Relaxed structures: BN

Hydrostatic pressure was applied to BN. The atoms and the lattice relaxed at each pressure.

BN (P-6m2), at 2 GPa, relaxed in rVV10:
{"group": "P-6m2", "cell": {"a": 2.512, "c": 6.35}, "sites": [["B", "1a", 0, 0, 0], ["B", "1d", "1/3", "2/3", 0.5], ["N", "1c", "1/3", "2/3", 0], ["N", "1f", "2/3", "1/3", 0.5]]}

BN (P-6m2), at 4 GPa, relaxed in rVV10:
{"group": "P-6m2", "cell": {"a": 2.507, "c": 6.165}, "sites": [["B", "1a", 0, 0, 0], ["B", "1d", "1/3", "2/3", 0.5], ["N", "1c", "1/3", "2/3", 0], ["N", "1f", "2/3", "1/3", 0.5]]}

BN (P-6m2), at 8 GPa, relaxed in rVV10:
{"group": "P-6m2", "cell": {"a": 2.5, "c": 5.907}, "sites": [["B", "1a", 0, 0, 0], ["B", "1d", "1/3", "2/3", 0.5], ["N", "1c", "1/3", "2/3", 0], ["N", "1f", "2/3", "1/3", 0.5]]}
